Relaxed structures: Fe2CoNi

Films of Fe2CoNi with (110) faces were cut to different thicknesses. Each has the bulk's composition, and bare surfaces. The in-plane lattice was held at the bulk's, and all atoms relaxed.

The (110) surface of Fe2CoNi (P4/mmm), 4.1 Å film, spin-polarized, relaxed in PBE (VASP):
8
Lattice="5.4583 0 0 0 4.1082 0 0 0 15.0541" pbc="T T F"
Fe 1.332 2.054 6.429
Fe 4.126 2.054 6.429
Co 0 0 6.67
Ni 2.729 0 6.67
Co 0 2.054 8.384
Ni 2.729 2.054 8.384
Fe 1.332 0 8.625
Fe 4.126 0 8.625

The (110) surface of Fe2CoNi (P4/mmm), 6.2 Å film, spin-polarized, relaxed in PBE (VASP):
12
Lattice="5.4583 0 0 0 4.1082 0 0 0 17.1082" pbc="T T F"
Fe 1.329 2.054 6.462
Fe 4.129 2.054 6.462
Co 0 0 6.627
Ni 2.729 0 6.604
Fe 1.351 0 8.554
Fe 4.108 0 8.554
Co 0 2.054 8.554
Ni 2.729 2.054 8.554
Co 0 0 10.482
Ni 2.729 0 10.504
Fe 1.329 2.054 10.646
Fe 4.129 2.054 10.646

The (110) surface of Fe2CoNi (P4/mmm), 8.2 Å film, spin-polarized, relaxed in PBE (VASP):
16
Lattice="5.4583 0 0 0 4.1082 0 0 0 19.1624" pbc="T T F"
Fe 1.316 2.054 6.401
Fe 4.142 2.054 6.401
Ni 2.729 0 6.634
Co 0 0 6.691
Ni 2.729 2.054 8.36
Co 0 2.054 8.503
Fe 1.38 0 8.631
Fe 4.078 0 8.631
Fe 1.38 2.054 10.531
Fe 4.078 2.054 10.531
Co 0 0 10.659
Ni 2.729 0 10.803
Co 0 2.054 12.471
Ni 2.729 2.054 12.528
Fe 1.316 0 12.761
Fe 4.142 0 12.761
